Relaxed structures: Hf2GeSiO8

In Hf2GeSiO8, every Hf atom was replaced by Zr or W. Each began in the structure of Hf2GeSiO8, and the atoms and the lattice relaxed within its symmetry.

W2GeSiO8 (Cmmm), held on the lattice of Hf2GeSiO8, relaxed in PBEsol (VASP):
{"group": "Cmmm", "cell": {"a": 6.414, "b": 6.555, "c": 5.994}, "sites": [["Ge", "2a", 0, 0, 0], ["O", "4g", 0.1986, 0.5, 0], ["O", "4h", 0.2359, 0.5, 0.5], ["O", "8n", 0, 0.1909, 0.2695], ["Si", "2d", 0, 0, 0.5], ["W", "4l", 0, 0.5, 0.2826]]}
